Orthorhombic RbMgCoF6 from first principles

The starting structure is Materials Project mp-1219588.

VASP relaxed the atoms and the lattice in PBE+U, with PBE PAW potentials (F, Mg, Co, Rb_sv), a 520 eV cutoff, Gaussian smearing of 0.05 eV, U = 3.32 eV on Co d and 4×4×4 k-points along the computed cell's own vectors. r2SCAN was run once at that geometry, with no U, from the same starting spins. The spins are collinear and spin–orbit coupling is left out, so no moment has an orbital part. An atom's moment is the part within a sphere round it, so the atoms' moments needn't add up to the cell's. In a test, such moments on V to Ni lay typically 0.2 to 0.4 μB from measured ordered moments. In a test, a search of spin orders like the one below ended with antiparallel spins for three in four known antiferromagnets, and with parallel ones for seven in eight ferromagnets.

Computing times, on virtual CPUs of a shared server
Method | k-points | Work | Runs | Total CPU time
PBE+U (VASP) | 4×4×4 | 1 cell of 18 atoms, relaxed | 15 | 6.9 h
r2SCAN (VASP) | 4×4×4 | 1 cell of 18 atoms, fixed geometry | 1 | 2.3 h
A total includes any relaxation, mostly from another method's geometry, and further runs for band edges, spin states, other properties or references, whose cells and meshes can differ.

The PBE+U formation energy is against the pure elements, each relaxed by the same method but with no U on Co. It includes the fitted corrections of Wang et al. (2021) that the Materials Project uses: −0.462 eV for each F and −1.638 eV for each Co. In a test on known compounds, such values lay typically 0.05 eV per atom from measured enthalpies, and over 0.18 in one case of ten. It doesn't show whether the crystal is stable against other compounds.

Property | Method and value
Net spin moment of the 18-atom cell | PBE+U gives 0.00 μB, r2SCAN gives 0.00 μB
Formation energy | PBE+U gives −2.996 eV/atom
Volume | PBE+U gives 15.27 Å³ per atom

In PBE+U the state given has antiparallel spins that cancel, and a gap at the computed k-points. Its spins started with sizes of 4 μB on Co. The crystal was first relaxed from a start with parallel spins, and one other pattern of signs was then tried at that geometry. That lay 27 meV per atom of Co below the first state, so it was relaxed in its turn and is the one given. The first had parallel spins, with a net moment of 8.00 μB for this cell. An order that wasn't tried may lie lower. The same was done from low starting moments on Co, which ended 48 meV per atom higher, with no moment on Co. The relaxation kept the symmetry of the atoms and their starting spins. Any distortions of under 0.02 Å were then averaged out.

The crystal is orthorhombic (Imma). Its 18-atom cell in POSCAR format:
RbMgCoF6
1.0
-3.6311 3.6873 5.1311
3.6311 -3.6873 5.1311
3.6311 3.6873 -5.1311
F Mg Co Rb
12 2 2 2
Direct
0.3181 0.0681 0.25
0.9287 0.6787 0.25
0.328 0.6877 0.2587
0.929 0.0693 0.2413
0.328 0.0693 0.6403
0.929 0.6877 0.8597
0.6819 0.9319 0.75
0.0713 0.3213 0.75
0.672 0.3123 0.7413
0.071 0.9307 0.7587
0.672 0.9307 0.3597
0.071 0.3123 0.1403
0 0 0.5
0 0.5 0
0 0 0
0.5 0 0.5
0.3622 0.6122 0.75
0.6378 0.3878 0.25

Spin moments in μB, in the same order of atoms:
PBE+U: 0.00 0.00 −0.11 0.11 −0.11 0.11 0.00 0.00 −0.11 0.11 −0.11 0.11 0.00 0.00 3.26 −3.26 0.00 0.00
r2SCAN: 0.00 0.00 −0.12 0.12 −0.12 0.12 0.00 0.00 −0.12 0.12 −0.12 0.12 0.00 0.00 3.23 −3.23 0.00 0.00